Crystal record: WPtCd (P4/nmm)

This crystal was built from WPtAg (P4/nmm) by replacing Ag by Cd.

We optimised the atoms and lattice with plane-wave PBEsol, keeping the symmetry. For comparison we relaxed it with the hybrid HSE06, the machine-learned potential MACE-MPA-0 and r2SCAN.

Computing times, on virtual CPUs of a shared AMD EPYC server
Method | k-points | One run
PBEsol | 14×14×3 | 42 s on 1 CPU
r2SCAN | 14×14×3 | 34 s on 1 CPU
HSE06 | 11×11×3 | 1.9 min on 6 CPUs
HISS | 11×11×3 | 2.1 min on 6 CPUs
MACE-MPA-0 | n/a | under 1 s on 1 CPU
One run is the wall time to compute the 6-atom cell from scratch, at fixed geometry with those k-points, plus any analysis of its bands, orbitals and charges, which differs between methods.

HSE06 tends to make a metal's bands too wide and its moments too large, so a GGA is often nearer to measurement. The density of states is a broadened average over interpolated bands, and can be 20% or more from the value at the Fermi level itself.

Property | PBEsol | HSE06 | MACE-MPA-0 | r2SCAN
Formation energy (eV/atom) | −0.169 | −0.184 | −0.150 | −0.159
Volume per atom (Å³) | 16.56 | 16.85 | 17.05 | 16.88
Bulk modulus (GPa) | 168 | 157 | 141 | 158
Density of states at E_F (states/eV per atom) | 0.44 | 0.34 | n/a | 0.42
Shear modulus (GPa) | 49 | 49 | 30 | 43
Debye temperature from elasticity (K) | 228 | 228 | 179 | 214
Highest phonon at Γ (cm⁻¹) | 216 | 225 | 156 | 216

It has no band gap in PBEsol, and the states at the Fermi level are mainly W d and Pt d. It has none in HSE06 or HISS either.

At 0 K, PBEsol finds no imaginary vibration at the zone centre.

The crystal is tetragonal (P4/nmm). Its primitive cell in extended XYZ format, in Å:
6
Lattice="-2.7875 0 0 0 -2.7875 0 0 0 12.791" pbc="T T T"
Cd -1.394 0 5.126
Cd 0 -1.394 7.665
W -1.394 0 1.082
W 0 -1.394 11.709
Pt -1.394 0 9.842
Pt 0 -1.394 2.949